Relaxed structures: TiSiC2

In TiSiC2, one Ti atom in 8 was replaced by V, Zr or Sb. All runs used one cell of 32 atoms, in which the atoms and the lattice relaxed.

TiSiC2 (P63mc), relaxed in r2SCAN (VASP):
{"group": "P6_3mc", "cell": {"a": 3.183, "c": 10.676}, "sites": [["C", "2a", 0, 0, 0.49], ["C", "2b", "1/3", "2/3", 0.7584], ["Si", "2a", 0, 0, 0.312], ["Ti", "2b", "1/3", "2/3", 0.5636]]}

V substituting for Ti in TiSiC2 (P63mc), 1 in 8, relaxed in r2SCAN (VASP):
{"group": "P3m1", "cell": {"a": 6.346, "c": 10.65}, "sites": [["C", "1a", 0, 0, 0.7469], ["C", "1b", "1/3", "2/3", 0.2379], ["C", "1c", "2/3", "1/3", 0.0093], ["C", "1c", "2/3", "1/3", 0.5106], ["C", "3d", 0.1595, 0.319, 0.0074], ["C", "3d", 0.1668, 0.3336, 0.5113], ["C", "3d", 0.3334, 0.1667, 0.2411], ["C", "3d", 0.5002, 0.0004, 0.7422], ["Si", "1c", "2/3", "1/3", 0.1879], ["Si", "1c", "2/3", "1/3", 0.6879], ["Si", "3d", 0.1657, 0.3315, 0.1877], ["Si", "3d", 0.167, 0.334, 0.6891], ["Ti", "1b", "1/3", "2/3", 0.4361], ["Ti", "3d", 0.3334, 0.1667, 0.4372], ["Ti", "3d", 0.5008, 0.0016, 0.9356], ["V", "1a", 0, 0, 0.9367]]}

V substituting for Ti in TiSiC2 (P63mc), 1 in 8, relaxed in PBEsol (Quantum ESPRESSO):
{"group": "P3m1", "cell": {"a": 6.318, "c": 10.61}, "sites": [["C", "1a", 0, 0, 0.7473], ["C", "1b", "1/3", "2/3", 0.2383], ["C", "1c", "2/3", "1/3", 0.0088], ["C", "1c", "2/3", "1/3", 0.5102], ["C", "3d", 0.1593, 0.3186, 0.007], ["C", "3d", 0.1668, 0.3337, 0.5108], ["C", "3d", 0.3335, 0.1667, 0.2413], ["C", "3d", 0.5002, 0.0004, 0.7427], ["Si", "1c", "2/3", "1/3", 0.1883], ["Si", "1c", "2/3", "1/3", 0.6885], ["Si", "3d", 0.1658, 0.3317, 0.1882], ["Si", "3d", 0.1669, 0.3338, 0.6895], ["Ti", "1b", "1/3", "2/3", 0.4356], ["Ti", "3d", 0.3333, 0.1667, 0.4368], ["Ti", "3d", 0.5007, 0.0014, 0.9354], ["V", "1a", 0, 0, 0.936]]}

Zr substituting for Ti in TiSiC2 (P63mc), 1 in 8, relaxed in r2SCAN (VASP):
{"group": "P3m1", "cell": {"a": 6.396, "c": 10.753}, "sites": [["C", "1a", 0, 0, 0.7319], ["C", "1b", "1/3", "2/3", 0.2451], ["C", "1c", "2/3", "1/3", 0.0102], ["C", "1c", "2/3", "1/3", 0.5102], ["C", "3d", 0.0006, 0.5003, 0.741], ["C", "3d", 0.1668, 0.3335, 0.5079], ["C", "3d", 0.174, 0.348, 0.0148], ["C", "3d", 0.3335, 0.1668, 0.2422], ["Si", "1c", "2/3", "1/3", 0.1878], ["Si", "1c", "2/3", "1/3", 0.6877], ["Si", "3d", 0.1674, 0.3347, 0.6845], ["Si", "3d", 0.1677, 0.3354, 0.1909], ["Ti", "1b", "1/3", "2/3", 0.4366], ["Ti", "3d", 0.0016, 0.5008, 0.9372], ["Ti", "3d", 0.334, 0.167, 0.4362], ["Zr", "1a", 0, 0, 0.9346]]}

Sb substituting for Ti in TiSiC2 (P63mc), 1 in 8, relaxed in r2SCAN (VASP):
{"group": "P3m1", "cell": {"a": 6.385, "c": 10.756}, "sites": [["C", "1a", 0, 0, 0.736], ["C", "1b", "1/3", "2/3", 0.2418], ["C", "1c", "2/3", "1/3", 0.0098], ["C", "1c", "2/3", "1/3", 0.5089], ["C", "3d", 0.1669, 0.3338, 0.5097], ["C", "3d", 0.1727, 0.3454, 0.0144], ["C", "3d", 0.3336, 0.1668, 0.2418], ["C", "3d", 0.5002, 0.0003, 0.7409], ["Sb", "1a", 0, 0, 0.9358], ["Si", "1c", "2/3", "1/3", 0.1887], ["Si", "1c", "2/3", "1/3", 0.6856], ["Si", "3d", 0.1668, 0.3336, 0.1918], ["Si", "3d", 0.17, 0.34, 0.6837], ["Ti", "1b", "1/3", "2/3", 0.4372], ["Ti", "3d", 0.3335, 0.1667, 0.4372], ["Ti", "3d", 0.5012, 0.0024, 0.9352]]}

Sb substituting for Ti in TiSiC2 (P63mc), 1 in 8, relaxed in PBEsol (Quantum ESPRESSO):
{"group": "P3m1", "cell": {"a": 6.358, "c": 10.719}, "sites": [["C", "1a", 0, 0, 0.7356], ["C", "1b", "1/3", "2/3", 0.2423], ["C", "1c", "2/3", "1/3", 0.01], ["C", "1c", "2/3", "1/3", 0.5084], ["C", "3d", 0.167, 0.3339, 0.5089], ["C", "3d", 0.1734, 0.3469, 0.0143], ["C", "3d", 0.3335, 0.1668, 0.2424], ["C", "3d", 0.5002, 0.0004, 0.7411], ["Sb", "1a", 0, 0, 0.9352], ["Si", "1c", "2/3", "1/3", 0.1896], ["Si", "1c", "2/3", "1/3", 0.6862], ["Si", "3d", 0.1669, 0.3338, 0.1925], ["Si", "3d", 0.1699, 0.3399, 0.6839], ["Ti", "1b", "1/3", "2/3", 0.4365], ["Ti", "3d", 0.3337, 0.1669, 0.4369], ["Ti", "3d", 0.5014, 0.0028, 0.9348]]}
